Relaxed structures: Y2Si2O7

The amount of Sc in Y2Si2O7 was varied, by putting it in place of one Y atom in cells of 55, 33 and 22 atoms. In each cell the atoms and the lattice relaxed.

Y2Si2O7 (C2/m), relaxed in LDA (Quantum ESPRESSO):
{"group": "C2/m", "cell": {"a": 6.804, "b": 8.871, "c": 4.696, "beta": 101.64}, "sites": [["O", "2c", 0, 0, 0.5], ["O", "4i", 0.1168, 0.5, 0.2833], ["O", "8j", 0.2376, 0.1507, 0.222], ["Si", "4i", 0.2204, 0, 0.4135], ["Y", "4g", 0, 0.3055, 0]]}

Y2Si2O7 (C2/m), relaxed in HSEsol (our DFT code):
{"group": "C2/m", "cell": {"a": 6.822, "b": 8.93, "c": 4.706, "beta": 101.77}, "sites": [["O", "2c", 0, 0, 0.5], ["O", "4i", 0.1186, 0.5, 0.2854], ["O", "8j", 0.2359, 0.1494, 0.2215], ["Si", "4i", 0.2188, 0, 0.4122], ["Y", "4g", 0, 0.3066, 0]]}

Sc substituting for Y in Y2Si2O7 (C2/m), 10% Sc, relaxed in HSE06 (our DFT code):
{"group": "C2", "cell": {"a": 18.728, "b": 8.942, "c": 9.076, "beta": 111.7}, "sites": [["O", "2a", 0, 0.9221, 0], ["O", "4c", 0.0061, 0.0516, 0.7424], ["O", "4c", 0.0086, 0.7544, 0.7597], ["O", "4c", 0.0186, 0.3963, 0.8613], ["O", "4c", 0.0796, 0.9093, 0.5402], ["O", "4c", 0.0857, 0.2444, 0.6289], ["O", "4c", 0.0888, 0.5449, 0.64], ["O", "4c", 0.1032, 0.4041, 0.3966], ["O", "4c", 0.1074, 0.5486, 0.1505], ["O", "4c", 0.1093, 0.2485, 0.1535], ["O", "4c", 0.1196, 0.9022, 0.2612], ["O", "4c", 0.1802, 0.3959, 0.9355], ["O", "4c", 0.1906, 0.7494, 0.0413], ["O", "4c", 0.1921, 0.0483, 0.0428], ["O", "4c", 0.2012, 0.9014, 0.7995], ["O", "4c", 0.2047, 0.7507, 0.5537], ["O", "4c", 0.2098, 0.0497, 0.5547], ["O", "4c", 0.2171, 0.3952, 0.6633], ["Sc", "2b", 0, 0.0876, 0.5], ["Si", "4c", 0.0267, 0.9062, 0.1936], ["Si", "4c", 0.0744, 0.3979, 0.2045], ["Si", "4c", 0.1237, 0.3955, 0.5867], ["Si", "4c", 0.1729, 0.9035, 0.6064], ["Si", "4c", 0.2266, 0.8982, 0.992], ["Y", "2b", 0, 0.7111, 0.5], ["Y", "4c", 0.0988, 0.2032, 0.8942], ["Y", "4c", 0.0993, 0.5905, 0.8973], ["Y", "4c", 0.1988, 0.7062, 0.2985], ["Y", "4c", 0.2026, 0.0934, 0.2993]]}

Sc substituting for Y in Y2Si2O7 (C2/m), 10% Sc, relaxed in PBEsol (our DFT code):
{"group": "C2", "cell": {"a": 18.736, "b": 8.909, "c": 9.06, "beta": 111.68}, "sites": [["O", "2a", 0, 0.9237, 0], ["O", "4c", 0.0055, 0.0533, 0.7405], ["O", "4c", 0.0083, 0.7534, 0.7584], ["O", "4c", 0.0194, 0.3962, 0.8621], ["O", "4c", 0.0788, 0.9092, 0.5394], ["O", "4c", 0.0858, 0.2432, 0.6297], ["O", "4c", 0.089, 0.5463, 0.6407], ["O", "4c", 0.1041, 0.4043, 0.3966], ["O", "4c", 0.107, 0.55, 0.1487], ["O", "4c", 0.109, 0.2468, 0.1516], ["O", "4c", 0.1206, 0.9022, 0.2626], ["O", "4c", 0.1791, 0.3956, 0.9333], ["O", "4c", 0.1908, 0.7479, 0.0422], ["O", "4c", 0.1924, 0.0497, 0.0436], ["O", "4c", 0.202, 0.9012, 0.7995], ["O", "4c", 0.2044, 0.7491, 0.5521], ["O", "4c", 0.2095, 0.0512, 0.5531], ["O", "4c", 0.2181, 0.3952, 0.6654], ["Sc", "2b", 0, 0.0884, 0.5], ["Si", "4c", 0.0272, 0.9065, 0.1949], ["Si", "4c", 0.0741, 0.3977, 0.203], ["Si", "4c", 0.1243, 0.3955, 0.5878], ["Si", "4c", 0.1726, 0.9034, 0.605], ["Si", "4c", 0.2273, 0.8981, 0.9933], ["Y", "2b", 0, 0.7107, 0.5], ["Y", "4c", 0.0987, 0.202, 0.8938], ["Y", "4c", 0.0993, 0.5913, 0.8967], ["Y", "4c", 0.1987, 0.705, 0.2983], ["Y", "4c", 0.2027, 0.0944, 0.2991]]}

Sc substituting for Y in Y2Si2O7 (C2/m), 10% Sc, relaxed in r2SCAN (our DFT code):
{"group": "C2", "cell": {"a": 18.729, "b": 8.933, "c": 9.084, "beta": 111.47}, "sites": [["O", "2a", 0, 0.9242, 0], ["O", "4c", 0.0052, 0.0523, 0.7411], ["O", "4c", 0.0082, 0.7547, 0.7596], ["O", "4c", 0.0186, 0.396, 0.8602], ["O", "4c", 0.0795, 0.9094, 0.5411], ["O", "4c", 0.0859, 0.2442, 0.6286], ["O", "4c", 0.0891, 0.545, 0.6401], ["O", "4c", 0.1039, 0.4046, 0.3965], ["O", "4c", 0.1068, 0.5487, 0.1493], ["O", "4c", 0.1089, 0.2481, 0.1526], ["O", "4c", 0.1198, 0.9022, 0.2605], ["O", "4c", 0.18, 0.3955, 0.9356], ["O", "4c", 0.191, 0.7491, 0.0414], ["O", "4c", 0.1926, 0.0484, 0.0429], ["O", "4c", 0.2017, 0.9013, 0.7994], ["O", "4c", 0.2041, 0.7503, 0.5528], ["O", "4c", 0.2094, 0.0498, 0.5539], ["O", "4c", 0.2173, 0.3949, 0.6633], ["Sc", "2b", 0, 0.0883, 0.5], ["Si", "4c", 0.0271, 0.9068, 0.1935], ["Si", "4c", 0.0742, 0.3978, 0.2044], ["Si", "4c", 0.124, 0.3954, 0.5864], ["Si", "4c", 0.1727, 0.9035, 0.6063], ["Si", "4c", 0.227, 0.898, 0.9918], ["Y", "2b", 0, 0.7106, 0.5], ["Y", "4c", 0.0987, 0.2019, 0.8938], ["Y", "4c", 0.0993, 0.5912, 0.8968], ["Y", "4c", 0.1987, 0.7049, 0.2983], ["Y", "4c", 0.2028, 0.0943, 0.2991]]}

Sc substituting for Y in Y2Si2O7 (C2/m), 10% Sc, relaxed in HSEsol (our DFT code):
{"group": "C2", "cell": {"a": 18.623, "b": 8.872, "c": 9.01, "beta": 111.6}, "sites": [["O", "2a", 0, 0.923, 0], ["O", "4c", 0.0055, 0.0526, 0.741], ["O", "4c", 0.0083, 0.7542, 0.7588], ["O", "4c", 0.019, 0.3963, 0.8616], ["O", "4c", 0.0792, 0.9094, 0.54], ["O", "4c", 0.0859, 0.2438, 0.6294], ["O", "4c", 0.089, 0.5455, 0.6404], ["O", "4c", 0.1037, 0.4038, 0.3965], ["O", "4c", 0.107, 0.5492, 0.1493], ["O", "4c", 0.109, 0.2476, 0.1521], ["O", "4c", 0.1201, 0.9023, 0.2618], ["O", "4c", 0.1796, 0.3957, 0.9344], ["O", "4c", 0.1909, 0.7487, 0.0419], ["O", "4c", 0.1924, 0.049, 0.0433], ["O", "4c", 0.2017, 0.9012, 0.7995], ["O", "4c", 0.2043, 0.7499, 0.5525], ["O", "4c", 0.2095, 0.0504, 0.5536], ["O", "4c", 0.2177, 0.3952, 0.6644], ["Sc", "2b", 0, 0.0883, 0.5], ["Si", "4c", 0.0271, 0.9066, 0.1944], ["Si", "4c", 0.0741, 0.3977, 0.2035], ["Si", "4c", 0.1241, 0.3954, 0.5873], ["Si", "4c", 0.1726, 0.9035, 0.6055], ["Si", "4c", 0.2271, 0.8981, 0.9928], ["Y", "2b", 0, 0.7107, 0.5], ["Y", "4c", 0.0987, 0.2022, 0.8939], ["Y", "4c", 0.0993, 0.5912, 0.8969], ["Y", "4c", 0.1987, 0.7053, 0.2983], ["Y", "4c", 0.2027, 0.0943, 0.2992]]}

Sc substituting for Y in Y2Si2O7 (C2/m), 16.7% Sc, relaxed in HSE06 (our DFT code):
{"group": "C2", "cell": {"a": 12.727, "b": 8.9, "c": 7.438, "beta": 95.09}, "sites": [["O", "2a", 0, 0.1614, 0], ["O", "4c", 0.0027, 0.5122, 0.7125], ["O", "4c", 0.0054, 0.8125, 0.2694], ["O", "4c", 0.0533, 0.1734, 0.6718], ["O", "4c", 0.1091, 0.659, 0.9908], ["O", "4c", 0.1535, 0.3182, 0.409], ["O", "4c", 0.1621, 0.0177, 0.3957], ["O", "4c", 0.1706, 0.0149, 0.9262], ["O", "4c", 0.1716, 0.3146, 0.9405], ["O", "4c", 0.1741, 0.6854, 0.6737], ["O", "4c", 0.222, 0.667, 0.3413], ["Sc", "2b", 0, 0.3533, 0.5], ["Si", "4c", 0.0673, 0.6642, 0.7779], ["Si", "4c", 0.1017, 0.1668, 0.8809], ["Si", "4c", 0.2275, 0.1704, 0.4514], ["Y", "2b", 0, 0.9733, 0.5], ["Y", "4c", 0.1642, 0.4708, 0.1739], ["Y", "4c", 0.1656, 0.8589, 0.1612]]}

Sc substituting for Y in Y2Si2O7 (C2/m), 16.7% Sc, relaxed in PBEsol (our DFT code):
{"group": "C2", "cell": {"a": 12.708, "b": 8.865, "c": 7.441, "beta": 94.98}, "sites": [["O", "2a", 0, 0.1595, 0], ["O", "4c", 0.0023, 0.5111, 0.7131], ["O", "4c", 0.006, 0.8142, 0.2682], ["O", "4c", 0.0533, 0.173, 0.6696], ["O", "4c", 0.1089, 0.6589, 0.9934], ["O", "4c", 0.1528, 0.3198, 0.4105], ["O", "4c", 0.1618, 0.0162, 0.3965], ["O", "4c", 0.1716, 0.013, 0.9247], ["O", "4c", 0.1719, 0.3158, 0.9396], ["O", "4c", 0.1746, 0.6871, 0.6749], ["O", "4c", 0.2218, 0.6671, 0.3393], ["Sc", "2b", 0, 0.3541, 0.5], ["Si", "4c", 0.0671, 0.6644, 0.7795], ["Si", "4c", 0.1021, 0.1663, 0.8794], ["Si", "4c", 0.2273, 0.1705, 0.4527], ["Y", "2b", 0, 0.9724, 0.5], ["Y", "4c", 0.1641, 0.4697, 0.1741], ["Y", "4c", 0.1656, 0.8599, 0.161]]}

Sc substituting for Y in Y2Si2O7 (C2/m), 16.7% Sc, relaxed in r2SCAN (our DFT code):
{"group": "C2", "cell": {"a": 12.722, "b": 8.888, "c": 7.462, "beta": 95.26}, "sites": [["O", "2a", 0, 0.1595, 0], ["O", "4c", 0.0033, 0.5122, 0.7127], ["O", "4c", 0.0054, 0.8129, 0.268], ["O", "4c", 0.0528, 0.1732, 0.6718], ["O", "4c", 0.1095, 0.6587, 0.991], ["O", "4c", 0.1535, 0.3188, 0.4111], ["O", "4c", 0.1625, 0.0177, 0.3964], ["O", "4c", 0.1708, 0.0141, 0.9243], ["O", "4c", 0.1712, 0.3144, 0.9398], ["O", "4c", 0.1745, 0.6874, 0.6746], ["O", "4c", 0.2212, 0.6671, 0.3415], ["Sc", "2b", 0, 0.3539, 0.5], ["Si", "4c", 0.0678, 0.6645, 0.7786], ["Si", "4c", 0.1014, 0.1662, 0.8802], ["Si", "4c", 0.228, 0.1707, 0.452], ["Y", "2b", 0, 0.9723, 0.5], ["Y", "4c", 0.1641, 0.4696, 0.1744], ["Y", "4c", 0.1657, 0.8598, 0.1609]]}

Sc substituting for Y in Y2Si2O7 (C2/m), 16.7% Sc, relaxed in HSEsol (our DFT code):
{"group": "C2", "cell": {"a": 12.632, "b": 8.829, "c": 7.403, "beta": 95.06}, "sites": [["O", "2a", 0, 0.1598, 0], ["O", "4c", 0.0025, 0.5117, 0.713], ["O", "4c", 0.0057, 0.8133, 0.2683], ["O", "4c", 0.0532, 0.1733, 0.6706], ["O", "4c", 0.1091, 0.659, 0.9922], ["O", "4c", 0.1532, 0.3192, 0.4104], ["O", "4c", 0.162, 0.0171, 0.3965], ["O", "4c", 0.1711, 0.0138, 0.9246], ["O", "4c", 0.1716, 0.315, 0.9398], ["O", "4c", 0.1743, 0.6862, 0.6742], ["O", "4c", 0.2218, 0.6672, 0.3402], ["Sc", "2b", 0, 0.3539, 0.5], ["Si", "4c", 0.0673, 0.6643, 0.7791], ["Si", "4c", 0.1019, 0.1664, 0.8797], ["Si", "4c", 0.2275, 0.1706, 0.4525], ["Y", "2b", 0, 0.9725, 0.5], ["Y", "4c", 0.1641, 0.47, 0.1741], ["Y", "4c", 0.1656, 0.8598, 0.161]]}

Sc substituting for Y in Y2Si2O7 (C2/m), 25% Sc, relaxed in HSE06 (our DFT code):
22
Lattice="-6.7847 0 0.0232 2.4296 -4.4281 4.6004 2.4296 4.4281 4.6004" pbc="T T T"
O -2.851 -0.031 1.316
Si -5.646 -0.019 1.9
O -0.447 -0.18 2.216
Si -1.999 0.003 2.703
O -4.863 0.061 3.311
O 1.051 -3.095 3.586
O -2.347 -1.286 3.632
O -2.197 1.379 3.57
O 0.902 3.088 3.606
Y -0.963 -2.713 4.612
Y 2.43 -1.684 4.6
Y 2.43 1.779 4.6
Sc -0.963 2.775 4.612
O -2.977 -3.095 5.638
O 0.421 -1.286 5.592
O -2.828 3.088 5.618
O 0.271 1.379 5.653
O 2.937 0.061 5.913
Si 0.074 0.003 6.521
O -1.479 -0.18 7.008
Si 3.72 -0.019 7.324
O 0.925 -0.031 7.908

Sc substituting for Y in Y2Si2O7 (C2/m), 25% Sc, relaxed in PBEsol (our DFT code):
22
Lattice="-6.7762 0 0.0159 2.4315 -4.4109 4.6049 2.4315 4.4109 4.6049" pbc="T T T"
O -2.86 -0.028 1.304
Si -5.625 -0.019 1.898
O -0.445 -0.192 2.21
Si -2.005 0.005 2.698
O -4.841 0.065 3.318
O 1.045 -3.07 3.588
O -2.352 -1.292 3.63
O -2.2 1.387 3.574
O 0.892 3.061 3.606
Y -0.957 -2.693 4.613
Y 2.431 -1.684 4.605
Y 2.431 1.785 4.605
Sc -0.957 2.758 4.613
O -2.958 -3.07 5.638
O 0.438 -1.292 5.595
O -2.806 3.061 5.62
O 0.287 1.387 5.652
O 2.927 0.065 5.907
Si 0.092 0.005 6.527
O -1.468 -0.192 7.015
Si 3.712 -0.019 7.327
O 0.947 -0.028 7.922

Sc substituting for Y in Y2Si2O7 (C2/m), 25% Sc, relaxed in r2SCAN (our DFT code):
22
Lattice="-6.8061 0 0.0127 2.4443 -4.4217 4.6014 2.4443 4.4217 4.6014" pbc="T T T"
O -2.854 -0.027 1.306
Si -5.66 -0.02 1.897
O -0.445 -0.197 2.206
Si -2 0.003 2.691
O -4.88 0.067 3.308
O 1.058 -3.09 3.581
O -2.355 -1.283 3.622
O -2.196 1.381 3.558
O 0.898 3.079 3.594
Y -0.959 -2.699 4.608
Y 2.444 -1.686 4.601
Y 2.444 1.792 4.601
Sc -0.959 2.767 4.608
O -2.976 -3.09 5.635
O 0.438 -1.283 5.594
O -2.816 3.079 5.621
O 0.278 1.381 5.657
O 2.962 0.067 5.907
Si 0.082 0.003 6.525
O -1.473 -0.197 7.009
Si 3.742 -0.02 7.319
O 0.937 -0.027 7.909

Sc substituting for Y in Y2Si2O7 (C2/m), 25% Sc, relaxed in LDA (Quantum ESPRESSO):
22
Lattice="-6.7258 0 0.0048 2.4209 -4.3619 4.5734 2.4209 4.3619 4.5734" pbc="T T T"
O -2.84 -0.027 1.283
Si -5.574 -0.02 1.882
O -0.439 -0.195 2.187
Si -1.99 0.006 2.667
O -4.797 0.066 3.292
O -2.183 1.377 3.54
O 1.036 -3.031 3.556
O -2.336 -1.282 3.592
O 0.881 3.021 3.572
Y -0.942 -2.653 4.576
Y 2.421 -1.673 4.573
Y 2.421 1.778 4.573
Sc -0.942 2.722 4.576
O -2.92 -3.031 5.596
O 0.452 -1.282 5.559
O 0.299 1.377 5.612
O -2.765 3.021 5.579
O 2.913 0.066 5.86
Si 0.106 0.006 6.484
O -1.445 -0.195 6.964
Si 3.69 -0.02 7.27
O 0.956 -0.027 7.868

Sc substituting for Y in Y2Si2O7 (C2/m), 25% Sc, relaxed in HSEsol (our DFT code):
22
Lattice="-6.743 0 0.0136 2.4211 -4.3929 4.5762 2.4211 4.3929 4.5762" pbc="T T T"
O -2.839 -0.03 1.298
Si -5.601 -0.02 1.885
O -0.441 -0.181 2.199
Si -1.991 0.005 2.68
O -4.822 0.061 3.292
O -2.187 1.375 3.546
O 1.042 -3.065 3.563
O -2.335 -1.281 3.605
O 0.893 3.055 3.581
Y -0.95 -2.683 4.583
Y 2.421 -1.677 4.576
Y 2.421 1.773 4.576
Sc -0.95 2.749 4.583
O -2.943 -3.065 5.603
O 0.434 -1.281 5.562
O 0.286 1.375 5.62
O -2.794 3.055 5.585
O 2.921 0.061 5.875
Si 0.09 0.005 6.486
O -1.459 -0.181 6.967
Si 3.7 -0.02 7.281
O 0.938 -0.03 7.868
